Crystal record: Ag2CuNTe4 (P-421m)

Ag2CuNTe4 was modelled from Ag2CuPTe4 (I-4) by replacing P by N, then rearranging the Cu and Ag atoms into a pattern of space group P-421m.

We optimised the atoms and lattice with plane-wave r2SCAN in our DFT code, keeping the symmetry. We then ran the hybrid HSE06 (our DFT code) on the result. For comparison we relaxed it with PBEsol (our DFT code) and the machine-learned potential MACE-MPA-0.

Computing times, on virtual CPUs of a shared AMD EPYC server
Method | k-points | One run
r2SCAN (our DFT code) | 5×5×3 | 1.7 min on 1 CPU
r2SCAN (VASP) | 5×5×3 | not given
PBEsol (our DFT code) | 5×5×3 | 67 s on 1 CPU
OFR2 (VASP) | 5×5×3 | not given
r2SCAN+SOC (our DFT code) | 5×5×3 | 70 s on 4 CPUs
HSE06 (our DFT code) | 5×5×3 | 70 s on 8 CPUs
HSEsol (our DFT code) | 5×5×3 | 70 s on 8 CPUs
MACE-MPA-0 | n/a | under 1 s on 1 CPU
One run is the wall time to compute the 16-atom cell from scratch, at fixed geometry with those k-points, plus any analysis of its bands, orbitals and charges, which differs between methods.

HSE06 tends to make a metal's bands too wide and its moments too large, so a GGA is often nearer to measurement. The density of states is a broadened average over interpolated bands, and can be 20% or more from the value at the Fermi level itself.

The crystal is tetragonal (P-421m). Its primitive cell in POSCAR format:
Ag2CuNTe4
1.0
0 6.2259 0
6.2259 0 0
0 0 -10.5542
N Cu Ag Te
2 2 4 8
Direct
0.5 0 0.7343
0 0.5 0.2657
0 0 0.5
0.5 0.5 0.5
0.5 0.5 0
0 0 0
0 0.5 0.7387
0.5 0 0.2613
0.7869 0.2869 0.3848
0.2925 0.7925 0.8537
0.2075 0.2925 0.1463
0.7131 0.7869 0.6152
0.7075 0.2075 0.8537
0.2131 0.7131 0.3848
0.2869 0.2131 0.6152
0.7925 0.7075 0.1463

At 0 K, MACE-MPA-0 finds a vibration that is very soft or unstable. In r2SCAN another ordering, of space group I-4, lies 6 meV/atom lower.

Formation energy (eV/atom): r2SCAN gives 0.317, PBEsol gives 0.327, MACE-MPA-0 gives 0.254
Volume per atom (Å³): r2SCAN gives 25.57, PBEsol gives 24.69, MACE-MPA-0 gives 26.74
Density of states within 0.4 eV of E_F (states/eV per atom): r2SCAN gives 0.48, HSE06 gives 0.26, PBEsol gives 0.51

It has no band gap in r2SCAN. It has none in HSE06 or HSEsol either.